Relaxed structures: Au5Ag4

One point defect at a time was put into Au5Ag4: Ag vacancy; Ag interstitial. The perfect cell has 27 atoms. Its lattice was held, and the atoms relaxed.

Au5Ag4 (I4/mmm), relaxed in r2SCAN+SOC:
{"group": "I4/mmm", "cell": {"a": 8.741, "c": 4.066}, "sites": [["Ag", "8i", 0, 0.3339, 0], ["Au", "2a", 0, 0, 0], ["Au", "8h", 0.1674, 0.1674, 0.5]]}

A neutral Ag vacancy in Au5Ag4 (I4/mmm), 27-atom cell, relaxed in r2SCAN:
{"group": "Imm2", "cell": {"a": 8.755, "b": 12.248, "c": 8.755}, "sites": [["Ag", "2a", 0, 0, 0.3334], ["Ag", "4c", 0.1668, 0.5, 0.5004], ["Ag", "4d", 0, 0.3331, 0.6667], ["Ag", "4d", 0, 0.3333, 0.3346], ["Ag", "8e", 0.1639, 0.1646, 0.5022], ["Au", "2a", 0, 0, 0.9924], ["Au", "4c", 0.1689, 0.5, 0.8343], ["Au", "4c", 0.1718, 0.5, 0.1684], ["Au", "4d", 0, 0.3333, 0.0006], ["Au", "8e", 0.1645, 0.1637, 0.8296], ["Au", "8e", 0.1673, 0.1673, 0.1678]]}

A neutral Ag vacancy in Au5Ag4 (I4/mmm), 27-atom cell, relaxed in PBEsol:
{"group": "Imm2", "cell": {"a": 8.648, "b": 12.132, "c": 8.648}, "sites": [["Ag", "2b", 0, 0.5, 0.3346], ["Ag", "4c", 0.1665, 0, 0.5001], ["Ag", "4d", 0, 0.1668, 0.3346], ["Ag", "4d", 0, 0.167, 0.6663], ["Ag", "8e", 0.164, 0.3354, 0.5021], ["Au", "2b", 0, 0.5, 0.9934], ["Au", "4c", 0.1682, 0, 0.834], ["Au", "4c", 0.1712, 0, 0.168], ["Au", "4d", 0, 0.1667, 0.0005], ["Au", "8e", 0.1647, 0.3359, 0.8302], ["Au", "8e", 0.1671, 0.333, 0.1675]]}

A neutral Ag vacancy in Au5Ag4 (I4/mmm), 27-atom cell, relaxed in r2SCAN+SOC:
{"group": "Imm2", "cell": {"a": 8.741, "b": 12.199, "c": 8.741}, "sites": [["Ag", "2a", 0, 0, 0.3329], ["Ag", "4c", 0.167, 0.5, 0.5005], ["Ag", "4d", 0, 0.3331, 0.6669], ["Ag", "4d", 0, 0.3332, 0.3346], ["Ag", "8e", 0.1641, 0.1644, 0.5023], ["Au", "2a", 0, 0, 0.9921], ["Au", "4c", 0.1685, 0.5, 0.8345], ["Au", "4c", 0.1713, 0.5, 0.1683], ["Au", "4d", 0, 0.3333, 0.0007], ["Au", "8e", 0.1643, 0.1636, 0.8297], ["Au", "8e", 0.1671, 0.1673, 0.1676]]}

A neutral Ag interstitial in Au5Ag4 (I4/mmm), 27-atom cell, relaxed in r2SCAN:
{"group": "Imm2", "cell": {"a": 8.755, "b": 12.248, "c": 8.755}, "sites": [["Ag", "2a", 0, 0, 0.3447], ["Ag", "2a", 0, 0, 0.6786], ["Ag", "2b", 0, 0.5, 0.3507], ["Ag", "4c", 0.1996, 0.5, 0.5436], ["Ag", "4d", 0, 0.3008, 0.3463], ["Ag", "4d", 0, 0.3348, 0.6755], ["Ag", "8e", 0.167, 0.1685, 0.5131], ["Au", "2a", 0, 0, 0.0074], ["Au", "4c", 0.1651, 0.5, 0.8449], ["Au", "4c", 0.1987, 0.5, 0.1487], ["Au", "4d", 0, 0.3335, 0.0124], ["Au", "8e", 0.1687, 0.1661, 0.8441], ["Au", "8e", 0.1696, 0.169, 0.1781]]}

A neutral Ag interstitial in Au5Ag4 (I4/mmm), 27-atom cell, relaxed in PBEsol:
{"group": "Imm2", "cell": {"a": 8.648, "b": 12.132, "c": 8.648}, "sites": [["Ag", "2a", 0, 0, 0.3448], ["Ag", "2a", 0, 0, 0.6784], ["Ag", "2b", 0, 0.5, 0.3514], ["Ag", "4c", 0.1999, 0.5, 0.5435], ["Ag", "4d", 0, 0.3013, 0.3464], ["Ag", "4d", 0, 0.3349, 0.6753], ["Ag", "8e", 0.1668, 0.1683, 0.513], ["Au", "2a", 0, 0, 0.0077], ["Au", "4c", 0.1651, 0.5, 0.8448], ["Au", "4c", 0.1981, 0.5, 0.1491], ["Au", "4d", 0, 0.3337, 0.0124], ["Au", "8e", 0.1683, 0.1662, 0.8442], ["Au", "8e", 0.1691, 0.169, 0.178]]}

A neutral Ag interstitial in Au5Ag4 (I4/mmm), 27-atom cell, relaxed in r2SCAN+SOC:
{"group": "Imm2", "cell": {"a": 8.741, "b": 12.199, "c": 8.741}, "sites": [["Ag", "2a", 0, 0, 0.3435], ["Ag", "2a", 0, 0, 0.6779], ["Ag", "2b", 0, 0.5, 0.3522], ["Ag", "4c", 0.2001, 0.5, 0.5443], ["Ag", "4d", 0, 0.3006, 0.3462], ["Ag", "4d", 0, 0.3348, 0.6757], ["Ag", "8e", 0.1672, 0.1683, 0.5129], ["Au", "2a", 0, 0, 0.0066], ["Au", "4c", 0.165, 0.5, 0.8455], ["Au", "4c", 0.1979, 0.5, 0.1494], ["Au", "4d", 0, 0.3335, 0.0122], ["Au", "8e", 0.1683, 0.1661, 0.8442], ["Au", "8e", 0.1694, 0.1694, 0.1776]]}
